Relaxed structures: Ti3Nb

Superlattices of Ti3Nb and Ti3Ta were built with (100) interfaces. Each has n planes of Nb and then n of Ta, and n was varied. Indices refer to the conventional cell of the ordered crystal (Pmmn). Each stands free: its atoms and lattice relaxed, so the two kinds of layer share one in-plane lattice. The two pure crystals are given unstrained, in the same structure.

Ti6TaNb (Pmm2), 1 + 1 superlattice, unstable to distortion according to a learned potential, relaxed in PBEsol (GPAW):
{"group": "Pmm2", "cell": {"a": 4.674, "b": 5.569, "c": 5.185}, "sites": [["Nb", "1b", 0, 0.5, 0.8743], ["Ta", "1c", 0.5, 0, 0.134], ["Ti", "1a", 0, 0, 0.8586], ["Ti", "1d", 0.5, 0.5, 0.1444], ["Ti", "2g", 0, 0.248, 0.3585], ["Ti", "2h", 0.5, 0.2512, 0.6357]]}

Ti6TaNb (P21/m), 2 + 2 superlattice, unstable to distortion according to a learned potential, relaxed in PBEsol (GPAW):
{"group": "P2_1/m", "cell": {"a": 5.187, "b": 5.571, "c": 9.343, "beta": 90.02}, "sites": [["Nb", "2e", 0.1238, 0.25, 0.8753], ["Ta", "2e", 0.1363, 0.25, 0.3748], ["Ti", "2e", 0.1404, 0.75, 0.8754], ["Ti", "2e", 0.1451, 0.75, 0.3748], ["Ti", "4f", 0.3602, 0.0015, 0.6242], ["Ti", "4f", 0.3629, 0.0017, 0.1258]]}

Ti3Ta (Pmmn), unstable to distortion according to a learned potential, relaxed in r2SCAN (VASP):
{"group": "Pmmn", "origin": 2, "cell": {"a": 4.717, "b": 5.631, "c": 5.252}, "sites": [["Ta", "2b", 0.25, 0.75, 0.1353], ["Ti", "2a", 0.25, 0.25, 0.1399], ["Ti", "4e", 0.25, 0.0014, 0.6393]]}

Ti3Ta (Pmmn), unstable to distortion according to a learned potential, relaxed in PBEsol (GPAW):
{"group": "Pmmn", "origin": 2, "cell": {"a": 4.677, "b": 5.58, "c": 5.18}, "sites": [["Ta", "2b", 0.25, 0.75, 0.135], ["Ti", "2a", 0.25, 0.25, 0.1414], ["Ti", "4e", 0.25, 0.0015, 0.6392]]}
